Computed properties of Hf6RhPb2 (P-62m)

This crystal was built from Hf6RhSn2 (P-62m) by replacing Sn by Pb.

We optimised the atoms and lattice with plane-wave r2SCAN in VASP, keeping the symmetry. We then ran mTASK (VASP) on the result. For comparison we relaxed it with PBEsol (VASP) and the machine-learned potential SevenNet-0.

Computing times, on virtual CPUs of a shared Intel Xeon server
Method | k-points | One run
r2SCAN (VASP) | 5×5×9 | not given
r2SCAN (GPAW) | 5×5×9 | 17 min on 8 CPUs
PBEsol (VASP) | 5×5×9 | not given
r2SCAN+rVV10 (VASP) | 5×5×9 | not given
mTASK (VASP) | 5×5×9 | not given
SevenNet-0 | n/a | under 1 s on 1 CPU
One run is the wall time to compute the 9-atom cell from scratch, at fixed geometry with those k-points, plus any analysis of its bands, orbitals and charges, which differs between methods.

mTASK is a more strongly nonlocal form of the meta-GGA TASK, made for the gaps of low-dimensional materials. The density of states is a broadened average over interpolated bands, and can be 20% or more from the value at the Fermi level itself.

Formation energy (eV/atom): r2SCAN gives −0.329, PBEsol gives −0.298, SevenNet-0 gives −0.290
Volume per atom (Å³): r2SCAN gives 21.54, PBEsol gives 21.07, SevenNet-0 gives 21.72
Bulk modulus (GPa): SevenNet-0 gives 107
Density of states at E_F (states/eV per atom): r2SCAN gives 0.71, PBEsol gives 0.82, mTASK gives 0.60

It has no band gap in r2SCAN, and the states at the Fermi level are mainly Hf d.

At 0 K, SevenNet-0 finds no imaginary vibration in a supercell of 36 atoms.

Hexagonal, P-62m (No. 189), with a = 8.009 Å, c = 3.489 Å
Rh 1a (0, 0, 0)
Pb 2d (1/3, 2/3, 1/2)
Hf 3f (0, 0.3904, 0), 3g (0, 0.7529, 1/2)